Relaxed structures: Sc3AlIn2N6

One point defect at a time was put into Sc3AlIn2N6: Al-on-In antisite; Sc vacancy; N interstitial. The perfect cell has 36 atoms. Its lattice was held, and the atoms relaxed.

Sc3AlIn2N6 (P31m), relaxed in r2SCAN:
{"group": "P31m", "cell": {"a": 6.031, "c": 5.297}, "sites": [["Al", "1a", 0, 0, 0.4963], ["In", "2b", "1/3", "2/3", 0.5108], ["N", "1a", 0, 0, 0.1405], ["N", "2b", "1/3", "2/3", 0.0967], ["N", "3c", 0, 0.3004, 0.611], ["Sc", "3c", 0, 0.3252, 0.0117]]}

A neutral Al-on-In antisite in Sc3AlIn2N6 (P31m), 36-atom cell, relaxed in r2SCAN:
{"group": "R3", "cell": {"a": 10.446, "c": 15.891}, "sites": [["Al", "3a", 0, 0, 0.8306], ["Al", "9b", 0.0023, 0.3301, 0.8321], ["In", "3a", 0, 0, 0.1712], ["In", "3a", 0, 0, 0.5038], ["In", "9b", 0.0002, 0.6691, 0.8373], ["N", "3a", 0, 0, 0.034], ["N", "3a", 0, 0, 0.3664], ["N", "3a", 0, 0, 0.71], ["N", "9b", 0.0023, 0.668, 0.6984], ["N", "9b", 0.0027, 0.335, 0.7131], ["N", "9b", 0.1976, 0.4336, 0.2054], ["N", "9b", 0.201, 0.4335, 0.8718], ["N", "9b", 0.2101, 0.0886, 0.8643], ["Sc", "9b", 0.2168, 0.4413, 0.0047], ["Sc", "9b", 0.2176, 0.4439, 0.3406], ["Sc", "9b", 0.2186, 0.4456, 0.667]]}

A neutral Al-on-In antisite in Sc3AlIn2N6 (P31m), 36-atom cell, relaxed in PBEsol:
{"group": "R3", "cell": {"a": 10.42, "c": 15.783}, "sites": [["Al", "3a", 0, 0, 0.8312], ["Al", "9b", 0.002, 0.3301, 0.8323], ["In", "3a", 0, 0, 0.1713], ["In", "3a", 0, 0, 0.5041], ["In", "9b", 0.0001, 0.6691, 0.8377], ["N", "3a", 0, 0, 0.0331], ["N", "3a", 0, 0, 0.3661], ["N", "3a", 0, 0, 0.7095], ["N", "9b", 0.0022, 0.668, 0.6981], ["N", "9b", 0.0025, 0.3349, 0.7122], ["N", "9b", 0.1984, 0.4337, 0.2054], ["N", "9b", 0.2016, 0.4339, 0.8718], ["N", "9b", 0.2105, 0.0891, 0.8645], ["Sc", "9b", 0.2171, 0.4415, 0.005], ["Sc", "9b", 0.2179, 0.444, 0.3407], ["Sc", "9b", 0.2186, 0.4454, 0.6673]]}

A neutral Sc vacancy in Sc3AlIn2N6 (P31m), 36-atom cell, spin-polarized, relaxed in r2SCAN:
35
Lattice="0 -6.0308 5.2971 -5.2228 -3.0154 -5.2971 5.2228 -3.0154 -5.2971" pbc="T T T"
In -0.008 -6.04 -7.99
N 0.024 -6.05 -5.811
Sc -0.029 -10.034 -5.354
Sc -3.462 -3.976 -5.386
Sc -0.029 -4.004 -5.391
Sc -1.708 -7.107 -5.321
Sc 1.791 -7.045 -5.336
Sc 3.515 -4.059 -5.336
N -3.327 -3.905 -3.275
N -0.179 -3.917 -3.291
N -0.167 -9.955 -3.22
N -1.72 -7.231 -3.206
N 1.893 -6.924 -3.227
N 3.461 -4.209 -3.227
In -3.47 -6.014 -2.786
In 1.744 -9.035 -2.693
Al -1.735 -3.019 -2.708
Al -1.737 -9.049 -2.614
In -0.002 -5.97 -2.642
Al 3.426 -5.999 -2.619
In 1.688 -3.044 -2.642
N -1.847 -2.954 -0.838
N -1.737 -9.048 -0.738
N 3.502 -6.043 -0.741
N -3.503 -6.031 -0.561
N 1.769 -9.058 -0.514
N 0.022 -6.155 -0.502
N 1.859 -2.973 -0.502
Sc -1.77 -7.075 -0.089
Sc 1.819 -7.029 -0.024
N -1.763 -7.228 2.022
N 1.921 -6.957 2.091
N -0.184 -3.914 2.281
In -0.008 -6.049 2.511
N -0.011 -6.013 4.736

A neutral Sc vacancy in Sc3AlIn2N6 (P31m), 36-atom cell, spin-polarized, relaxed in PBEsol:
35
Lattice="0 -6.0161 5.2611 -5.2101 -3.0081 -5.2611 5.2101 -3.0081 -5.2611" pbc="T T T"
In -0.012 -6.023 -7.949
N 0.022 -6.031 -5.773
Sc -3.452 -3.966 -5.351
Sc -0.025 -3.996 -5.354
Sc -0.029 -10.01 -5.34
Sc -1.698 -7.083 -5.287
Sc 1.794 -7.02 -5.315
Sc 3.502 -4.06 -5.315
N -0.173 -3.911 -3.264
N -0.165 -9.931 -3.212
N -1.716 -7.207 -3.183
N 1.88 -6.908 -3.21
N 3.45 -4.19 -3.21
N -3.322 -3.898 -3.247
In -3.472 -6.004 -2.782
In 1.736 -9.01 -2.688
Al -1.73 -3.012 -2.667
Al -1.732 -9.027 -2.601
In -0.001 -5.956 -2.617
Al 3.421 -5.986 -2.612
In 1.684 -3.037 -2.618
N -1.832 -2.953 -0.801
N -1.73 -9.028 -0.72
N 3.487 -6.024 -0.723
N -3.492 -6.016 -0.553
N 1.761 -9.036 -0.512
N 0.021 -6.154 -0.485
N 1.866 -2.957 -0.485
Sc -1.765 -7.06 -0.09
Sc 1.811 -7.02 -0.026
N -1.758 -7.207 2.014
N 1.911 -6.943 2.079
N -0.182 -3.905 2.277
In -0.01 -6.023 2.479
N -0.009 -6 4.708

A neutral N interstitial in Sc3AlIn2N6 (P31m), 36-atom cell, spin-polarized, relaxed in r2SCAN:
37
Lattice="0 -6.0308 5.2971 -5.2228 -3.0154 -5.2971 5.2228 -3.0154 -5.2971" pbc="T T T"
In -0.019 -6.006 -8.026
N -0.015 -5.987 -5.853
Sc 1.752 -7.02 -5.452
Sc 3.474 -4.038 -5.452
Sc -0.032 -10.033 -5.346
Sc -1.764 -6.964 -5.344
Sc -0.058 -3.987 -5.334
Sc -3.46 -3.923 -5.324
N -0.198 -9.937 -3.255
N 1.882 -6.969 -3.344
N 3.494 -4.176 -3.344
N -1.761 -7.228 -3.25
N -3.316 -3.902 -3.189
N -0.155 -3.931 -3.189
Al 3.425 -5.998 -2.864
In 1.71 -9.043 -2.729
In 0.003 -6.054 -2.667
In -3.507 -6.026 -2.733
In 1.762 -3.006 -2.667
Al -1.761 -9.035 -2.629
Al -1.733 -3.02 -2.602
N 2.42 -5.418 -1.088
N -1.742 -9.045 -0.748
N 3.551 -6.071 -0.739
N -1.732 -3.021 -0.721
N 1.696 -9.055 -0.556
N -0.145 -6.07 -0.479
N -3.516 -6.042 -0.55
N 1.702 -2.87 -0.479
Sc -0.021 -4.009 -0.113
Sc -1.814 -7.104 -0.027
Sc 1.667 -7.053 -0.047
N 1.897 -6.923 2.047
N -0.204 -3.903 2.021
N -1.761 -7.239 2.109
In -0.016 -6.012 2.564
N -0.007 -5.996 4.747

A neutral N interstitial in Sc3AlIn2N6 (P31m), 36-atom cell, spin-polarized, relaxed in PBEsol:
37
Lattice="0 -6.0161 5.2611 -5.2101 -3.0081 -5.2611 5.2101 -3.0081 -5.2611" pbc="T T T"
In -0.017 -5.987 -7.978
N -0.013 -5.97 -5.806
Sc 1.745 -7.006 -5.425
Sc 3.466 -4.024 -5.425
Sc -0.042 -10.003 -5.326
Sc -1.758 -6.944 -5.312
Sc -0.056 -3.978 -5.292
Sc -3.453 -3.912 -5.286
N 1.871 -6.959 -3.326
N 3.489 -4.157 -3.326
N -0.196 -9.914 -3.24
N -1.755 -7.207 -3.229
N -3.31 -3.895 -3.162
N -0.147 -3.926 -3.16
Al 3.415 -5.983 -2.858
In 1.703 -9.024 -2.716
In -3.495 -6.013 -2.719
In 0.005 -6.043 -2.652
In 1.763 -2.999 -2.652
Al -1.755 -9.013 -2.609
Al -1.726 -3.014 -2.579
N 2.4 -5.397 -1.09
N -1.737 -9.024 -0.724
N 3.527 -6.047 -0.733
N -1.725 -3.015 -0.692
N 1.69 -9.036 -0.545
N -0.144 -6.057 -0.469
N -3.508 -6.029 -0.54
N 1.701 -2.863 -0.469
Sc 1.662 -7.038 -0.051
Sc -0.013 -4.003 -0.117
Sc -1.812 -7.086 -0.024
N 1.89 -6.909 2.032
N -0.196 -3.898 2.007
N -1.756 -7.218 2.099
In -0.014 -5.999 2.542
N -0.006 -5.98 4.721
